Relaxed structures: PbO2

The crystal structure of PbO2 was changed from rutile to fluorite or anatase. The composition was held, and the atoms and the lattice relaxed within each structure's symmetry.

PbO2 (P42/mnm), relaxed in LDA (SIESTA):
{"group": "P4_2/mnm", "cell": {"a": 4.977, "c": 3.461}, "sites": [["O", "4f", 0.1915, 0.8085, 0.5], ["Pb", "2a", 0, 0, 0]]}

PbO2 (I41/amd), relaxed in LDA (SIESTA):
{"group": "I4_1/amd", "origin": 2, "cell": {"a": 4.253, "c": 10.856}, "sites": [["O", "8e", 0, 0.25, 0.076], ["Pb", "4a", 0, 0.25, 0.875]]}
